Relaxed structures: ScSbO4

In ScSbO4, a fraction x of the Sb atoms was replaced by As. Every composition used one cell of 12 atoms with 2 of these sites, and the atoms and the lattice relaxed.

ScSbO4 (P21/c), relaxed in PBEsol (VASP):
{"group": "P2_1/c", "cell": {"a": 5.717, "b": 4.731, "c": 5.667, "beta": 111.57}, "sites": [["O", "4e", 0.1688, 0.1811, 0.3618], ["O", "4e", 0.3542, 0.7112, 0.6674], ["Sb", "2d", 0.5, 0, 0.5], ["Sc", "2a", 0, 0, 0]]}

ScSbO4 (P21/c), relaxed in vdW-DF3-opt2 (Quantum ESPRESSO):
{"group": "P2_1/c", "cell": {"a": 5.742, "b": 4.751, "c": 5.707, "beta": 111.69}, "sites": [["O", "4e", 0.1684, 0.183, 0.3604], ["O", "4e", 0.3524, 0.7116, 0.6665], ["Sb", "2d", 0.5, 0, 0.5], ["Sc", "2a", 0, 0, 0]]}

ScSbO4 (P21/c), relaxed in LAK (VASP):
{"group": "P2_1/c", "cell": {"a": 5.74, "b": 4.753, "c": 5.683, "beta": 111.51}, "sites": [["O", "4e", 0.1708, 0.1781, 0.3651], ["O", "4e", 0.3584, 0.7113, 0.6691], ["Sb", "2d", 0.5, 0, 0.5], ["Sc", "2a", 0, 0, 0]]}

Sc2SbAsO8 (P-1), relaxed in PBEsol (VASP):
{"group": "P-1", "cell": {"a": 4.658, "b": 5.504, "c": 5.589, "alpha": 110.76, "beta": 90.01, "gamma": 90.05}, "sites": [["As", "1g", 0, 0.5, 0.5], ["O", "2i", 0.1767, 0.6235, 0.8071], ["O", "2i", 0.2047, 0.1848, 0.3643], ["O", "2i", 0.2691, 0.6667, 0.3537], ["O", "2i", 0.3333, 0.1327, 0.8408], ["Sb", "1f", 0.5, 0, 0.5], ["Sc", "1a", 0, 0, 0], ["Sc", "1e", 0.5, 0.5, 0]]}

Sc2SbAsO8 (P-1), relaxed in vdW-DF3-opt2 (Quantum ESPRESSO):
{"group": "P-1", "cell": {"a": 4.682, "b": 5.553, "c": 5.621, "alpha": 69.06, "beta": 89.97, "gamma": 89.92}, "sites": [["As", "1g", 0, 0.5, 0.5], ["O", "2i", 0.1792, 0.374, 0.8093], ["O", "2i", 0.2059, 0.817, 0.3616], ["O", "2i", 0.269, 0.3338, 0.3514], ["O", "2i", 0.3306, 0.8655, 0.8406], ["Sb", "1f", 0.5, 0, 0.5], ["Sc", "1a", 0, 0, 0], ["Sc", "1e", 0.5, 0.5, 0]]}

Sc2SbAsO8 (P-1), relaxed in LAK (VASP):
{"group": "P-1", "cell": {"a": 4.686, "b": 5.518, "c": 5.609, "alpha": 110.66, "beta": 90.03, "gamma": 90.05}, "sites": [["As", "1g", 0, 0.5, 0.5], ["O", "2i", 0.1729, 0.6204, 0.8057], ["O", "2i", 0.2048, 0.1855, 0.368], ["O", "2i", 0.2705, 0.6677, 0.3577], ["O", "2i", 0.336, 0.1296, 0.8383], ["Sb", "1f", 0.5, 0, 0.5], ["Sc", "1a", 0, 0, 0], ["Sc", "1e", 0.5, 0.5, 0]]}

ScAsO4 (P21/c), relaxed in PBEsol (VASP):
{"group": "P2_1/c", "cell": {"a": 5.452, "b": 4.576, "c": 5.35, "beta": 109.86}, "sites": [["As", "2d", 0.5, 0, 0.5], ["O", "4e", 0.1838, 0.1632, 0.3805], ["O", "4e", 0.3626, 0.7273, 0.6865], ["Sc", "2a", 0, 0, 0]]}

ScAsO4 (P21/c), relaxed in vdW-DF3-opt2 (Quantum ESPRESSO):
{"group": "P2_1/c", "cell": {"a": 5.491, "b": 4.603, "c": 5.406, "beta": 110.08}, "sites": [["As", "2d", 0.5, 0, 0.5], ["O", "4e", 0.1824, 0.1667, 0.3775], ["O", "4e", 0.3591, 0.7289, 0.6857], ["Sc", "2a", 0, 0, 0]]}

ScAsO4 (P21/c), relaxed in LAK (VASP):
{"group": "P2_1/c", "cell": {"a": 5.471, "b": 4.601, "c": 5.374, "beta": 109.88}, "sites": [["As", "2d", 0.5, 0, 0.5], ["O", "4e", 0.1855, 0.1596, 0.3833], ["O", "4e", 0.3662, 0.7257, 0.6862], ["Sc", "2a", 0, 0, 0]]}
